Computed properties of ScPt2Si2 (C2/m)

This crystal was derived from MgPt2Si2 (C2/m) by replacing Mg by Sc.

Structure relaxed by r2SCAN in a DFT program. Relaxed separately: the hybrid HSE06.

Computing times, on virtual CPUs of a shared AMD EPYC server
Method | k-points | One run
r2SCAN | 10×10×9 | 1.7 min on 1 CPU
r2SCAN+SOC | 10×10×9 | 2 min on 2 CPUs
HSE06 | 8×8×7 | 61 s on 4 CPUs
HSE12 | 8×8×7 | 49 s on 4 CPUs
One run is the wall time to compute the 5-atom cell from scratch, at fixed geometry with those k-points, plus any analysis of its bands, orbitals and charges, which differs between methods.

The plasma energy is the unscreened one, from the bands' slopes on the Fermi surface, which was sampled on a fine grid of its own, and not on the k-mesh. It is not the plasmon's energy, which is shifted by transitions between bands. Among metals that have been measured, Drude fits to optical data mostly come within 10% of such values for simple and noble metals. They are up to about 40% lower for transition metals and their compounds, and lower still for strongly correlated ones. The mean over directions is a root mean square. Spin-orbit coupling can matter with Pt: in tests on metals with 5d elements, it lowered the plasma energy by 5% typically and 17% at most. The resistivity is only the part that phonons cause in a perfect, ordered crystal, by the Boltzmann equation with harmonic phonons and no thermal expansion. In tests, half of 74 compounds measured 1.1 to 2 times r2SCAN's value, or 1.2 to 2.1 times PBEsol's, in part from their defects. A quarter measured more, carbides often several times as much, and a few about a third less than was computed. Spin-orbit coupling is left out, and can matter with Pt: in tests with Ta, W, Re, Ir and Pt, leaving it out put the resistivity 4 to 36% low. The mean over directions is the inverse of the mean conductivity, and is near a polycrystal's value. HSE06 tends to make a metal's bands too wide and its moments too large, so a GGA is often nearer to measurement.

The crystal is monoclinic (C2/m). Its primitive cell in POSCAR format:
ScPt2Si2
1.0
2.7069 -3.3311 -0.1301
2.7069 3.3311 -0.1301
-2.1932 0 4.6771
Sc Si Pt
1 2 2
Direct
0 0 0
0.4017 0.4017 0.744
0.5983 0.5983 0.256
0.7811 0.2189 0.5
0.2189 0.7811 0.5

Method | Formation energy (eV/atom) | Volume per atom (Å³) | Resistivity from phonons at 300 K (mean over directions), in μΩ cm | Drude plasma energy (mean over directions), in eV
r2SCAN | −1.002 | 16.49 | 17.8 | 4.71
HSE06 | −1.083 | 16.40 | n/a | n/a

It has no band gap in r2SCAN. It has none in HSE06 or HSE12 either.

At 0 K, r2SCAN finds no imaginary vibration in a supercell of 135 atoms.